Relaxed structures: Cu2Al3

In Cu2Al3, one Cu atom in 18 was replaced by Nb or Ta. All runs used one cell of 45 atoms, in which the atoms and the lattice relaxed.

Nb substituting for Cu in Cu2Al3 (P-3m1), 1 in 18, relaxed in r2SCAN:
{"group": "R3m", "cell": {"a": 12.429, "c": 15.068}, "sites": [["Al", "3a", 0, 0, 0.228], ["Al", "3a", 0, 0, 0.559], ["Al", "3a", 0, 0, 0.8997], ["Al", "9b", 0.1086, 0.5543, 0.6617], ["Al", "9b", 0.1104, 0.5552, 0.9929], ["Al", "9b", 0.111, 0.2221, 0.6585], ["Al", "9b", 0.2205, 0.4411, 0.4446], ["Al", "9b", 0.222, 0.111, 0.4453], ["Al", "9b", 0.222, 0.444, 0.7777], ["Al", "18c", 0.0011, 0.3334, 0.5615], ["Cu", "3a", 0, 0, 0.0595], ["Cu", "3a", 0, 0, 0.3916], ["Cu", "9b", 0.1075, 0.5537, 0.4988], ["Cu", "9b", 0.1079, 0.554, 0.1592], ["Cu", "9b", 0.1108, 0.5554, 0.8307], ["Cu", "18c", 0.0005, 0.3357, 0.7259], ["Nb", "3a", 0, 0, 0.7294]]}

Nb substituting for Cu in Cu2Al3 (P-3m1), 1 in 18, relaxed in PBEsol:
{"group": "R3m", "cell": {"a": 12.412, "c": 15.041}, "sites": [["Al", "3a", 0, 0, 0.2335], ["Al", "3a", 0, 0, 0.5619], ["Al", "3a", 0, 0, 0.8927], ["Al", "9b", 0.1087, 0.5544, 0.9947], ["Al", "9b", 0.1103, 0.5551, 0.3258], ["Al", "9b", 0.1108, 0.2215, 0.9915], ["Al", "9b", 0.2206, 0.4411, 0.7775], ["Al", "9b", 0.2218, 0.1109, 0.7791], ["Al", "9b", 0.2219, 0.4437, 0.111], ["Al", "18c", 0.0014, 0.3335, 0.8953], ["Cu", "3a", 0, 0, 0.3938], ["Cu", "3a", 0, 0, 0.7255], ["Cu", "9b", 0.1079, 0.554, 0.4918], ["Cu", "9b", 0.1079, 0.554, 0.8316], ["Cu", "9b", 0.1109, 0.5554, 0.1633], ["Cu", "18c", 0.0005, 0.3358, 0.0599], ["Nb", "3a", 0, 0, 0.0631]]}

Nb substituting for Cu in Cu2Al3 (P-3m1), 1 in 18, relaxed in HSE06:
{"group": "R3m", "cell": {"a": 12.521, "c": 15.121}, "sites": [["Al", "3a", 0, 0, 0.2325], ["Al", "3a", 0, 0, 0.5621], ["Al", "3a", 0, 0, 0.8932], ["Al", "9b", 0.1081, 0.554, 0.9943], ["Al", "9b", 0.1098, 0.5549, 0.3252], ["Al", "9b", 0.1098, 0.2197, 0.9913], ["Al", "9b", 0.2213, 0.4425, 0.7761], ["Al", "9b", 0.2218, 0.1109, 0.7799], ["Al", "9b", 0.222, 0.444, 0.1109], ["Al", "18c", 0.0022, 0.3335, 0.896], ["Cu", "3a", 0, 0, 0.3933], ["Cu", "3a", 0, 0, 0.7261], ["Cu", "9b", 0.1067, 0.5534, 0.4909], ["Cu", "9b", 0.1069, 0.5534, 0.8315], ["Cu", "9b", 0.1109, 0.5554, 0.1631], ["Cu", "18c", 0.0005, 0.3361, 0.0608], ["Nb", "3a", 0, 0, 0.0627]]}

Nb substituting for Cu in Cu2Al3 (P-3m1), 1 in 18, relaxed in HISS:
{"group": "R3m", "cell": {"a": 12.494, "c": 15.064}, "sites": [["Al", "3a", 0, 0, 0.229], ["Al", "3a", 0, 0, 0.56], ["Al", "3a", 0, 0, 0.8991], ["Al", "9b", 0.1078, 0.5539, 0.6609], ["Al", "9b", 0.1097, 0.5548, 0.9916], ["Al", "9b", 0.1098, 0.2195, 0.6579], ["Al", "9b", 0.2214, 0.4427, 0.4426], ["Al", "9b", 0.2219, 0.1109, 0.4467], ["Al", "9b", 0.222, 0.444, 0.7775], ["Al", "18c", 0.0023, 0.3335, 0.5628], ["Cu", "3a", 0, 0, 0.0602], ["Cu", "3a", 0, 0, 0.3935], ["Cu", "9b", 0.1065, 0.5532, 0.4979], ["Cu", "9b", 0.1067, 0.5533, 0.1571], ["Cu", "9b", 0.1109, 0.5555, 0.8293], ["Cu", "18c", 0.0005, 0.3362, 0.7279], ["Nb", "3a", 0, 0, 0.7294]]}

Ta substituting for Cu in Cu2Al3 (P-3m1), 1 in 18, relaxed in r2SCAN:
{"group": "R3m", "cell": {"a": 12.432, "c": 15.07}, "sites": [["Al", "3a", 0, 0, 0.2338], ["Al", "3a", 0, 0, 0.5615], ["Al", "3a", 0, 0, 0.8927], ["Al", "9b", 0.1084, 0.5542, 0.995], ["Al", "9b", 0.1106, 0.5553, 0.3262], ["Al", "9b", 0.1109, 0.2219, 0.9919], ["Al", "9b", 0.2201, 0.4402, 0.7772], ["Al", "9b", 0.2219, 0.4437, 0.1111], ["Al", "9b", 0.2221, 0.111, 0.779], ["Al", "18c", 0.001, 0.3334, 0.8947], ["Cu", "3a", 0, 0, 0.3932], ["Cu", "3a", 0, 0, 0.7252], ["Cu", "9b", 0.1081, 0.5541, 0.4926], ["Cu", "9b", 0.1083, 0.5541, 0.8321], ["Cu", "9b", 0.111, 0.5555, 0.1641], ["Cu", "18c", 0.0006, 0.336, 0.0591], ["Ta", "3a", 0, 0, 0.0631]]}

Ta substituting for Cu in Cu2Al3 (P-3m1), 1 in 18, relaxed in PBEsol:
{"group": "R3m", "cell": {"a": 12.416, "c": 15.046}, "sites": [["Al", "3a", 0, 0, 0.2286], ["Al", "3a", 0, 0, 0.5596], ["Al", "3a", 0, 0, 0.901], ["Al", "9b", 0.1085, 0.5543, 0.6613], ["Al", "9b", 0.1104, 0.5552, 0.9924], ["Al", "9b", 0.1108, 0.2216, 0.6581], ["Al", "9b", 0.2201, 0.4402, 0.4437], ["Al", "9b", 0.2217, 0.4434, 0.7777], ["Al", "9b", 0.2219, 0.1109, 0.446], ["Al", "18c", 0.0014, 0.3335, 0.5618], ["Cu", "3a", 0, 0, 0.0609], ["Cu", "3a", 0, 0, 0.3924], ["Cu", "9b", 0.1082, 0.5541, 0.1585], ["Cu", "9b", 0.1087, 0.5543, 0.4982], ["Cu", "9b", 0.1111, 0.5555, 0.83], ["Cu", "18c", 0.0005, 0.3362, 0.7264], ["Ta", "3a", 0, 0, 0.73]]}

Ta substituting for Cu in Cu2Al3 (P-3m1), 1 in 18, relaxed in r2SCAN+SOC:
{"group": "R3m", "cell": {"a": 12.431, "c": 15.069}, "sites": [["Al", "3a", 0, 0, 0.2338], ["Al", "3a", 0, 0, 0.5615], ["Al", "3a", 0, 0, 0.8927], ["Al", "9b", 0.1085, 0.5542, 0.995], ["Al", "9b", 0.1107, 0.5553, 0.3262], ["Al", "9b", 0.111, 0.2219, 0.9919], ["Al", "9b", 0.2201, 0.4402, 0.7772], ["Al", "9b", 0.2219, 0.4437, 0.1112], ["Al", "9b", 0.222, 0.111, 0.779], ["Al", "18c", 0.001, 0.3334, 0.8947], ["Cu", "3a", 0, 0, 0.3932], ["Cu", "3a", 0, 0, 0.7252], ["Cu", "9b", 0.1081, 0.5541, 0.4926], ["Cu", "9b", 0.1083, 0.5542, 0.8321], ["Cu", "9b", 0.111, 0.5555, 0.164], ["Cu", "18c", 0.0006, 0.3361, 0.0591], ["Ta", "3a", 0, 0, 0.0631]]}

Ta substituting for Cu in Cu2Al3 (P-3m1), 1 in 18, relaxed in HSE06:
{"group": "R3m", "cell": {"a": 12.524, "c": 15.131}, "sites": [["Al", "3a", 0, 0, 0.2289], ["Al", "3a", 0, 0, 0.56], ["Al", "3a", 0, 0, 0.9001], ["Al", "9b", 0.1079, 0.5539, 0.661], ["Al", "9b", 0.1099, 0.2199, 0.6578], ["Al", "9b", 0.11, 0.555, 0.9918], ["Al", "9b", 0.2208, 0.4415, 0.4425], ["Al", "9b", 0.2218, 0.4437, 0.7777], ["Al", "9b", 0.2219, 0.1109, 0.4468], ["Al", "18c", 0.0021, 0.3334, 0.5625], ["Cu", "3a", 0, 0, 0.0603], ["Cu", "3a", 0, 0, 0.3929], ["Cu", "9b", 0.107, 0.5535, 0.1576], ["Cu", "9b", 0.1075, 0.5538, 0.4982], ["Cu", "9b", 0.111, 0.5555, 0.8298], ["Cu", "18c", 0.0006, 0.3364, 0.7272], ["Ta", "3a", 0, 0, 0.7296]]}

Ta substituting for Cu in Cu2Al3 (P-3m1), 1 in 18, relaxed in HISS:
{"group": "R3m", "cell": {"a": 12.496, "c": 15.075}, "sites": [["Al", "3a", 0, 0, 0.2333], ["Al", "3a", 0, 0, 0.5624], ["Al", "3a", 0, 0, 0.8934], ["Al", "9b", 0.1076, 0.5538, 0.9942], ["Al", "9b", 0.1098, 0.2196, 0.9912], ["Al", "9b", 0.1099, 0.555, 0.325], ["Al", "9b", 0.2209, 0.4417, 0.7756], ["Al", "9b", 0.2219, 0.4438, 0.111], ["Al", "9b", 0.2219, 0.111, 0.7802], ["Al", "18c", 0.0021, 0.3335, 0.896], ["Cu", "3a", 0, 0, 0.3939], ["Cu", "3a", 0, 0, 0.7268], ["Cu", "9b", 0.1069, 0.5535, 0.4905], ["Cu", "9b", 0.1072, 0.5536, 0.8312], ["Cu", "9b", 0.1111, 0.5555, 0.1627], ["Cu", "18c", 0.0005, 0.3365, 0.0611], ["Ta", "3a", 0, 0, 0.0629]]}
